Relaxed structures: TaNbCo4

In TaNbCo4, one Co atom in 16 was replaced by Fe or Ni. All runs used one cell of 24 atoms, in which the atoms and the lattice relaxed.

Fe substituting for Co in TaNbCo4 (F-43m), 1 in 16, spin-polarized, relaxed in PBEsol (VASP):
{"group": "R3m", "cell": {"a": 9.403, "c": 11.481}, "sites": [["Co", "9b", 0.0004, 0.5002, 0.6252], ["Co", "9b", 0.0835, 0.1669, 0.79], ["Co", "9b", 0.1675, 0.0837, 0.4595], ["Co", "18c", 0.0003, 0.2499, 0.125], ["Fe", "3a", 0, 0, 0.6251], ["Nb", "3a", 0, 0, 0.2496], ["Nb", "9b", 0.1675, 0.3351, 0.5839], ["Ta", "3a", 0, 0, 0.9993], ["Ta", "9b", 0.0025, 0.5012, 0.0001]]}
